Relaxed structures: BaTiO3

The amount of C in strained BaTiO3 was varied, by putting it in place of one O atom (site 1 of 3) in cells of 30, 20 and 10 atoms. In each cell the atoms and the lattice normal to the strained plane relaxed.

BaTiO3 (Pmm2), under +1.5% of biaxial strain in the (100) plane, relaxed in PBEsol (VASP):
{"group": "Pmm2", "cell": {"a": 3.92, "b": 4.019, "c": 4.097}, "sites": [["Ba", "1d", 0.5, 0.5, 0.0659], ["O", "1a", 0, 0, 0.1029], ["O", "1b", 0, 0.5, 0.5861], ["O", "1c", 0.5, 0, 0.5924], ["Ti", "1a", 0, 0, 0.5501]]}

BaTiO3 (Pmm2), under +1.5% of biaxial strain in the (100) plane, relaxed in LAK (VASP):
{"group": "Pmm2", "cell": {"a": 4.019, "b": 4.026, "c": 4.097}, "sites": [["Ba", "1d", 0.5, 0.5, 0.9298], ["O", "1a", 0, 0, 0.9012], ["O", "1b", 0, 0.5, 0.4138], ["O", "1c", 0.5, 0, 0.4135], ["Ti", "1a", 0, 0, 0.4444]]}

BaTiO3 (Pmm2), under +1.5% of biaxial strain in the (100) plane, relaxed in PBE (CP2K):
{"group": "Pmm2", "cell": {"a": 4.019, "b": 4.04, "c": 4.097}, "sites": [["Ba", "1d", 0.5, 0.5, 0.9309], ["O", "1a", 0, 0, 0.8968], ["O", "1b", 0, 0.5, 0.4128], ["O", "1c", 0.5, 0, 0.4119], ["Ti", "1a", 0, 0, 0.4501]]}

C substituting for O (site 1 of 3) in BaTiO3 (Pmm2), under +1.5% of biaxial strain in the (100) plane, 5.56% C, spin-polarized, relaxed in PBEsol (VASP):
30
Lattice="-4.0185 -4.0966 -3.977 4.0185 -4.0966 -3.977 0 -8.1946 3.9784" pbc="T T T"
C 0 -10.633 -5.964
O 0 -6.531 -5.965
Ti 0 -14.544 -3.977
O 0 -8.604 -3.95
O -2.012 -6.498 -4
O 2.012 -6.498 -4
Ti 0 -6.359 -3.982
O 0 -4.534 -3.981
O 0 -12.712 -3.95
Ti 0 -10.436 -3.885
Ba -2.003 -12.557 -1.988
Ba 2.003 -12.557 -1.988
Ba -1.999 -8.479 -1.973
Ba 1.999 -8.479 -1.973
O 0 -6.517 -1.985
Ba -2.001 -4.359 -2.002
Ba 2.001 -4.359 -2.002
O 0 -2.464 -2.049
O 0 -10.652 -1.927
Ti 0 -2.246 -0.095
O -2.016 -10.593 0
O 2.016 -10.593 0
Ti 0 -10.444 0.003
O 0 -8.607 0.004
O -2.01 -6.491 0.026
O 2.01 -6.491 0.026
Ti 0 -6.343 0.001
O 0 -4.516 -0.021
O 0 -0.412 -0.028
O 0 -6.495 1.99

C substituting for O (site 1 of 3) in BaTiO3 (Pmm2), under +1.5% of biaxial strain in the (100) plane, 8.33% C, spin-polarized, relaxed in PBEsol (VASP):
{"group": "Imm2", "cell": {"a": 8.012, "b": 8.037, "c": 8.194}, "sites": [["Ba", "4d", 0, 0.2491, 0.7177], ["Ba", "4d", 0, 0.2496, 0.2159], ["C", "2b", 0, 0.5, 0.4514], ["O", "2a", 0, 0, 0.4557], ["O", "2a", 0, 0, 0.9455], ["O", "2b", 0, 0.5, 0.9553], ["O", "4c", 0.2475, 0, 0.2006], ["O", "4c", 0.2492, 0, 0.6977], ["O", "8e", 0.2484, 0.25, 0.9576], ["Ti", "4c", 0.2404, 0, 0.9766], ["Ti", "4c", 0.2499, 0, 0.4749]]}

C substituting for O (site 1 of 3) in BaTiO3 (Pmm2), under +1.5% of biaxial strain in the (100) plane, 16.7% C, spin-polarized, relaxed in PBEsol (VASP):
10
Lattice="-4.0185 0 -4.0801 4.0185 0 -4.0801 0 -4.0971 4.0801" pbc="T T T"
O 0 -0.41 -4.068
Ti 0 -2.247 -4.002
O 0 -2.47 -2.04
Ba -2.026 -0.277 -2.04
Ba 2.026 -0.277 -2.04
Ti 0 -2.247 -0.079
O -2.009 -2.393 0
O 2.009 -2.393 0
O 0 -0.41 -0.012
C 0 -2.423 2.04

C substituting for O (site 1 of 3) in BaTiO3 (Pmm2), under +1.5% of biaxial strain in the (100) plane, 16.7% C, spin-polarized, relaxed in LAK (VASP):
10
Lattice="-4.0185 0 -4.2124 4.0185 0 -4.2124 0 -4.0971 4.2124" pbc="T T T"
O 0 -0.404 -4.208
Ti 0 -2.267 -4.132
O 0 -2.426 -2.106
Ba -2.02 -0.286 -2.106
Ba 2.02 -0.286 -2.106
Ti 0 -2.267 -0.081
O -2.009 -2.401 0
O 2.009 -2.401 0
O 0 -0.404 -0.005
C 0 -2.405 2.106

C substituting for O (site 1 of 3) in BaTiO3 (Pmm2), under +1.5% of biaxial strain in the (100) plane, 16.7% C, spin-polarized, relaxed in PBE (CP2K):
10
Lattice="-4.0185 0 -4.198 4.0185 0 -4.198 0 -4.0971 4.198" pbc="T T T"
O 0 -0.414 -4.194
Ti 0 -2.249 -4.122
O 0 -2.429 -2.099
Ba -2.02 -0.288 -2.099
Ba 2.02 -0.288 -2.099
Ti 0 -2.249 -0.076
O -2.009 -2.405 0
O 2.009 -2.405 0
O 0 -0.414 -0.004
C 0 -2.407 2.099
